Relaxed structures: NbFePd4

In NbFePd4, every Nb atom was replaced by V or Ta. Each began in the structure of NbFePd4, and the atoms and the lattice relaxed within its symmetry.

VFePd4 (Cmmm), held on the lattice of NbFePd4, spin-polarized, relaxed in PBEsol (doubtful):
{"group": "Cmmm", "cell": {"a": 3.858, "b": 11.561, "c": 3.871}, "sites": [["Fe", "2c", 0, 0.5, 0.5], ["Pd", "4i", 0, 0.344, 0], ["Pd", "4j", 0, 0.1586, 0.5], ["V", "2a", 0, 0, 0]]}
